Crystal record: Pd3Zn3SnGe (Pm)

The starting structure is that of Cu3Sn (Pmmn), with Cu replaced by equal parts of Pd and Zn and half of the Sn replaced by Ge in one ordered arrangement.

How was it computed?
We optimised the atoms and lattice with plane-wave PBEsol in VASP, keeping the symmetry. For comparison we relaxed it with the machine-learned potential PET-OMat-S.

Computing times, on virtual CPUs of a shared server
Method | k-points | One run
PBEsol (VASP) | 9×9×7 | 4.5 min on 2 CPUs
PET-OMat-S | n/a | under 1 s on 1 CPU
One run is the wall time to compute the 8-atom cell from scratch, at fixed geometry with those k-points, plus any analysis of its bands, orbitals and charges, which differs between methods.

The density of states is a broadened average over interpolated bands, and can be 20% or more from the value at the Fermi level itself.

Where are the atoms?
data_Pd3Zn3SnGe
_symmetry_space_group_name_H-M 'Pm'
_symmetry_Int_Tables_number 6
_cell_length_a 4.722
_cell_length_b 4.469
_cell_length_c 5.79
_cell_angle_alpha 90
_cell_angle_beta 91.57
_cell_angle_gamma 90
loop_
_atom_site_label
_atom_site_fract_x
_atom_site_fract_y
_atom_site_fract_z
Zn1 0.6939 0.5 0.9974
Zn2 0.8429 0 0.2274
Zn3 0.2842 0 0.5119
Ge1 0.3186 0 0.9953
Pd1 0.1693 0.5 0.248
Pd2 0.8021 0 0.7607
Pd3 0.2032 0.5 0.761
Sn1 0.6857 0.5 0.4983

What does the calculation predict?
Property | Method and value
Formation energy (eV/atom) | PBEsol gives −0.338, PET-OMat-S gives −0.319
Volume per atom (Å³) | PBEsol gives 15.27, PET-OMat-S gives 16.11
Bulk modulus (GPa) | PET-OMat-S gives 101
Density of states at E_F (states/eV per atom) | PBEsol gives 0.29

It has no band gap in PBEsol.

What is known of its stability?
At 0 K, PET-OMat-S finds it unstable, with imaginary vibration in a supercell of 64 atoms (down to 38i cm⁻¹).